Cubic RhGa2 from first principles

RhGa2 was built from RhSn2 (Fm-3m) by replacing Sn by Ga.

How was it computed?
r2SCAN: meta-GGA DFT (VASP), gave the structure
PBEsol: plane-wave DFT (Quantum ESPRESSO), relaxed for itself
RPA@r2SCAN: random-phase approximation (VASP), at the r2SCAN geometry
PET-OMat-S: machine-learned potential, relaxed for itself

Computing times, on virtual CPUs of a shared Intel Xeon server
Method | k-points | One run
r2SCAN (VASP) | 11×11×11 | not given
r2SCAN (GPAW) | 11×11×11 | 66 s on 2 CPUs
PBEsol (Quantum ESPRESSO) | 11×11×11 | not given
rSCAN (GPAW) | 11×11×11 | 69 s on 2 CPUs
RPA@r2SCAN (VASP) | n/a | not given
PET-OMat-S | n/a | under 1 s on 1 CPU
One run is the wall time to compute the 3-atom cell from scratch, at fixed geometry with those k-points, plus any analysis of its bands, orbitals and charges, which differs between methods. The RPA's time for a cell covers about twenty starts of its program, on the primitive cell and several k-meshes, which count as one run.

The RPA's numerical error is about 5 meV per atom in a crystal with a clear gap and 15 in one without, or at times three times that, so it doesn't resolve smaller differences. The Fermi velocity is from interpolated bands, which at times puts it 10 to 20% too low. The density of states is a broadened average over interpolated bands, and can be 20% or more from the value at the Fermi level itself.

Where are the atoms?
{"space_group": "Fm-3m (No. 225)", "abc_angstrom": [5.849, 5.849, 5.849], "angles": [90, 90, 90], "sites": [["Rh", "4a", 0, 0, 0], ["Ga", "8c", 0.25, 0.25, 0.25]]}

What does the calculation predict?
Property | r2SCAN | PBEsol | RPA@r2SCAN | PET-OMat-S
Formation energy (eV/atom) | −0.481 | −0.440 | −0.444 | −0.430
Volume per atom (Å³) | 16.67 | 16.52 | n/a | 17.30
Bulk modulus (GPa) | 135 | 135 | n/a | 108
Density of states at E_F (states/eV per atom) | 0.46 | 0.48 | n/a | n/a
Shear modulus (GPa) | 23 | 24 | n/a | 11
Debye temperature from elasticity (K) | 223 | 227 | n/a | 159
Highest phonon at Γ (cm⁻¹) | n/a | n/a | n/a | 172
Mean Fermi velocity (10⁵ m/s) | 8.7 | 8.3 | n/a | n/a

It has no band gap in r2SCAN, and the states at the Fermi level are mainly Rh d and Ga p.

What is known of its stability?
At 0 K, local-orbital LDA in the program SIESTA finds no imaginary vibration at the zone centre.